Relaxed structures: In3GaTe2Se2

One point defect at a time was put into In3GaTe2Se2: Te-on-Se antisite (site 2 of 2); Se-on-Te antisite (next to 3 In); Te vacancy (next to 3 Ga). The perfect cell has 32 atoms. Its lattice was held, and the atoms relaxed.

A neutral Te-on-Se antisite (site 2 of 2) in In3GaTe2Se2 (P3m1), 32-atom cell, relaxed in PBE+D3(BJ) (VASP):
{"group": "P3m1", "cell": {"a": 8.245, "c": 16.786}, "sites": [["Ga", "1c", "2/3", "1/3", 0.421], ["Ga", "3d", 0.1668, 0.3337, 0.4175], ["In", "1b", "1/3", "2/3", 0.0837], ["In", "1b", "1/3", "2/3", 0.9168], ["In", "1c", "2/3", "1/3", 0.5761], ["In", "3d", 0.1668, 0.3336, 0.5731], ["In", "3d", 0.3359, 0.1679, 0.9159], ["In", "3d", 0.3413, 0.1707, 0.082], ["Se", "1a", 0, 0, 0.8443], ["Se", "3d", 0.0013, 0.5007, 0.8418], ["Se", "3d", 0.5001, 0.0002, 0.1577], ["Te", "1a", 0, 0, 0.1683], ["Te", "1b", "1/3", "2/3", 0.342], ["Te", "1b", "1/3", "2/3", 0.6624], ["Te", "3d", 0.3311, 0.1656, 0.6632], ["Te", "3d", 0.3365, 0.1682, 0.3439]]}

A neutral Se-on-Te antisite (next to 3 In) in In3GaTe2Se2 (P3m1), 32-atom cell, relaxed in PBE+D3(BJ) (VASP):
{"group": "P3m1", "cell": {"a": 8.245, "c": 16.786}, "sites": [["Ga", "1b", "1/3", "2/3", 0.4174], ["Ga", "3d", 0.3314, 0.1657, 0.4189], ["In", "1a", 0, 0, 0.0844], ["In", "1a", 0, 0, 0.9174], ["In", "1b", "1/3", "2/3", 0.5729], ["In", "3d", 0.0005, 0.5003, 0.0842], ["In", "3d", 0.0009, 0.5004, 0.9173], ["In", "3d", 0.3266, 0.1633, 0.5751], ["Se", "1a", 0, 0, 0.6513], ["Se", "1c", "2/3", "1/3", 0.1579], ["Se", "1c", "2/3", "1/3", 0.8442], ["Se", "3d", 0.1663, 0.3326, 0.8432], ["Se", "3d", 0.1667, 0.3334, 0.1586], ["Te", "1a", 0, 0, 0.3422], ["Te", "3d", 0.0009, 0.5005, 0.663], ["Te", "3d", 0.5007, 0.0013, 0.3437]]}

A neutral Te vacancy (next to 3 Ga) in In3GaTe2Se2 (P3m1), 32-atom cell, relaxed in PBE+D3(BJ) (VASP):
31
Lattice="4.1226 -7.1405 0 4.1226 7.1405 0 0 0 16.7856" pbc="T T T"
In 2.039 1.198 1.43
In 4.074 -2.354 1.455
In 6.133 1.212 1.455
In 4.088 4.776 1.471
Se 4.097 -4.75 2.678
Se 2.02 -1.16 2.712
Se 6.142 -1.17 2.687
Se 4.072 2.395 2.712
Te 4.068 -2.41 5.701
Te 6.178 1.246 5.701
Te 3.961 4.849 5.928
Ga 0.356 0.469 6.815
Ga 1.829 3.021 6.815
Ga 6.06 3.638 6.964
Ga 4.634 -0.3 7.194
In 4.173 -7.026 9.474
In 6.106 -3.678 9.474
In 6.176 3.57 9.569
In 4.152 -0.022 9.774
Te 4.029 4.81 10.884
Te 4.129 -2.47 11.129
Te 6.26 1.223 11.129
Te 2.083 1.173 11.185
Se 4.101 -4.752 14.201
Se 2.03 -1.193 14.176
Se 6.158 -1.18 14.204
Se 4.106 2.403 14.176
In 4.089 -2.368 15.436
In 2.05 1.192 15.412
In 6.153 1.206 15.436
In 4.101 4.769 15.449
